Pb2HfOS3 (Immm)

This crystal was modelled from Ba2HfOS3 (Immm) by replacing Ba by Pb.

How was it computed?
The geometry is from HSE06 (our DFT code, 420 eV cutoff) under symmetry constraints. Values from r2SCAN (our DFT code) and the machine-learned potential MACE-MPA-0 follow a separate relaxation.

Computing times, on virtual CPUs of a shared AMD EPYC server
Method | k-points | One run
HSE06 (our DFT code) | 6×6×6 | 66 s on 4 CPUs
r2SCAN (our DFT code) | 6×6×6 | 48 s on 1 CPU
LAK (VASP) | 6×6×6 | not given
MS1 (VASP) | 6×6×6 | not given
DD-r2SCANH (VASP) | 4×4×4 | not given
MACE-MPA-0 | n/a | under 1 s on 1 CPU
One run is the wall time to compute the 7-atom cell from scratch, at fixed geometry with those k-points, plus any analysis of its bands, orbitals and charges, which differs between methods. One run of DD-r2SCANH (VASP) leaves out the run for its permittivity.

A machine-learned potential finds that this structure, once disturbed, distorts and gains at least 31 meV per atom. Spin-orbit coupling is left out of the properties listed below, though the crystal holds Pb. The formation energy's elemental references include the S8 molecule.

Where are the atoms?
The crystal is orthorhombic (Immm). Its primitive cell in JSON:
{"lattice_angstrom": [[-4.0006, 0.0, 0.0], [0.0, 4.9512, 0.0], [2.0003, -2.4756, -7.8469]], "species": ["O", "S", "S", "S", "Pb", "Pb", "Hf"], "fractional": [[0.5, 0.0, 0.0], [0.0, 0.5, 0.0], [0.8336, 0.8336, 0.6671], [0.1664, 0.1664, 0.3329], [0.65, 0.65, 0.3001], [0.35, 0.35, 0.6999], [0.0, 0.0, 0.0]]}

What is known of its stability?
At 0 K, HSE06 finds it unstable, with imaginary vibration at the zone centre (down to 122i cm⁻¹).

What does the calculation predict?
Property | HSE06 | r2SCAN | MACE-MPA-0
Band gap (eV) | 1.40 | 1.14 | n/a
Formation energy (eV/atom) | −1.326 | −1.455 | −1.302
Volume per atom (Å³) | 22.20 | 22.24 | 22.39
Harmonic-mean electron mass (m_e) | n/a | 0.239 | n/a

In HSE06 the gap is indirect. PBEsol in our DFT code disagrees on the band gap, giving 0.72 eV. Local-orbital PBEsol in the program SIESTA disagrees on the band gap, giving 0.73 eV.